Crystal record: K2Mn3O4 (C2/c)

The starting structure is that of Rb2Mn3O4 (C2/c), with Rb replaced by K.

VASP relaxed the atoms and the lattice in PBE+U, with PBE PAW potentials (O, K_sv, Mn_pv), a 520 eV cutoff, Gaussian smearing of 0.05 eV, U = 3.9 eV on Mn d and 4×4×4 k-points along the computed cell's own vectors. r2SCAN was run once at that geometry, with no U, from the same starting spins. The spins are collinear and spin–orbit coupling is left out, so no moment has an orbital part. An atom's moment is the part within a sphere round it, so the atoms' moments needn't add up to the cell's. In a test, such moments on V to Ni lay typically 0.2 to 0.4 μB from measured ordered moments. In a test, a search of spin orders like the one below ended with antiparallel spins for three in four known antiferromagnets, and with parallel ones for seven in eight ferromagnets.

Computing times, on virtual CPUs of a shared Intel Xeon server
Method | k-points | Work | Runs | Total CPU time
PBE+U (VASP) | 4×4×4 | 1 cell of 18 atoms, relaxed | 9 | 3.2 h
r2SCAN (VASP) | 4×4×4 | 1 cell of 18 atoms, fixed geometry | 1 | 52 min
A total includes any relaxation, mostly from another method's geometry, and further runs for band edges, spin states, other properties or references, whose cells and meshes can differ.

The PBE+U formation energy is against the pure elements, each relaxed by the same method but with no U on Mn. It includes the fitted corrections of Wang et al. (2021) that the Materials Project uses: −0.687 eV for each O and −1.668 eV for each Mn. In a test on known compounds, such values lay typically 0.05 eV per atom from measured enthalpies, and over 0.18 in one case of ten. It doesn't show whether the crystal is stable against other compounds.

The crystal is monoclinic (C2/c). Its 18-atom cell in extended XYZ format, in Å:
18
Lattice="7.6531 -3.3372 -0.1432 7.6531 3.3372 -0.1432 -1.3246 0 5.7994" pbc="T T T"
O 8.45 2.093 0.11
O 6.194 2.093 2.504
O 5.532 -2.093 5.403
O 7.787 -2.093 3.009
O 3.256 0.848 1.545
O 11.388 0.848 1.068
O 10.726 -0.848 3.968
O 2.594 -0.848 4.445
K 8.161 -0.796 5.52
K 5.159 -0.796 2.893
K 5.821 0.796 -0.007
K 8.823 0.796 2.62
Mn 7.322 -3.197 1.307
Mn 6.66 3.197 4.206
Mn 2.81 -0.788 0.403
Mn 11.834 -0.788 2.21
Mn 11.172 0.788 5.11
Mn 2.148 0.788 3.303

Spin moments in μB, in the same order of atoms:
PBE+U: 0.03 0.03 −0.03 −0.03 0.03 0.03 −0.03 −0.03 0.00 0.00 0.00 0.00 4.51 −4.51 4.49 4.49 −4.49 −4.49
r2SCAN: 0.05 0.05 −0.05 −0.05 0.05 0.05 −0.05 −0.05 0.00 0.00 0.00 0.00 4.36 −4.36 4.34 4.34 −4.34 −4.34

Net spin moment of the 18-atom cell: PBE+U gives 0.00 μB, r2SCAN gives 0.00 μB
Formation energy: PBE+U gives −1.816 eV/atom
Volume: PBE+U gives 16.39 Å³ per atom

In PBE+U the state given has antiparallel spins that cancel, and a gap at the computed k-points. Its spins started with sizes of 5 μB on Mn. The crystal was first relaxed from a start with parallel spins, and two other patterns of signs were then tried at that geometry. The lower lay 99 meV per atom of Mn below the first state, so it was relaxed in its turn and is the one given. The first had parallel spins, with a net moment of 30.00 μB for this cell. An order that wasn't tried may lie lower. The relaxation kept the symmetry of the atoms and their starting spins. Any distortions of under 0.02 Å were then averaged out.